Monoclinic PbMg2ZnSe4 from first principles

This crystal was derived from PbCd2ZnSe4 (Pm; itself made from CdSe by substitution) by replacing Cd by Mg.

HSE06: hybrid DFT (our DFT code), gave the structure
r2SCAN: meta-GGA DFT (our DFT code), relaxed for itself
PET-MAD-S 1.6: machine-learned potential, relaxed for itself
SCAN: meta-GGA DFT (GPAW), at the HSE06 geometry

Computing times, on virtual CPUs of a shared AMD EPYC server
Method | k-points | One run
HSE06 (our DFT code) | 3×4×3 | 59 s on 2 CPUs
r2SCAN (our DFT code) | 4×6×4 | 96 s on 1 CPU
SCAN (GPAW) | 4×6×4 | not given
B1WC (VASP) | 2×3×2 | not given
PET-MAD-S 1.6 | n/a | under 1 s on 1 CPU
One run is the wall time to compute the 8-atom cell from scratch, at fixed geometry with those k-points, plus any analysis of its bands, orbitals and charges, which differs between methods. Semilocal runs correct the energies, forces and stresses of HSE06 (our DFT code) for a coarse k-mesh, and a single run's time leaves them out.

Spin-orbit coupling is left out of the properties listed below, though the crystal holds Pb. The HSE06 k-mesh is coarse, which can put its gap about 0.05 eV off.

The crystal is monoclinic (Pm). Its primitive cell in POSCAR format:
PbMg2ZnSe4
1.0
0 0.96 7.164
-4.2046 0 0
0 -7.3285 0.069
Zn Se Mg Pb
1 4 2 1
Direct
0.985 0 0.1503
0.8493 0.5 0.2881
0.3246 0 0.219
0.9265 0 0.8041
0.378 0.5 0.6653
0.4916 0.5 0.3478
0.0152 0.5 0.6348
0.5333 0 0.8905

Mg has 4 Se at 2.55 to 2.67 Å; Zn has 4 Se at 2.44 to 2.58 Å; Pb has 4 Se at 2.82 to 2.99 Å.

Property | Method and value
Band gap (eV) | HSE06 gives 1.62, r2SCAN gives 1.35, SCAN gives 1.24
Formation energy (eV/atom) | HSE06 gives −0.968, r2SCAN gives −1.003, PET-MAD-S 1.6 gives −1.010
Volume per atom (Å³) | HSE06 gives 27.63, r2SCAN gives 27.35, PET-MAD-S 1.6 gives 27.26
Bulk modulus (GPa) | PET-MAD-S 1.6 gives 39
Harmonic-mean electron mass (m_e) | r2SCAN gives 0.306
Harmonic-mean hole mass (m_e) | r2SCAN gives 0.72

In HSE06 the gap is indirect. PBEsol+D3(BJ) in the program GPAW disagrees on the band gap, giving 0.78 eV.

At 0 K, HSE06 finds no imaginary vibration at the zone centre.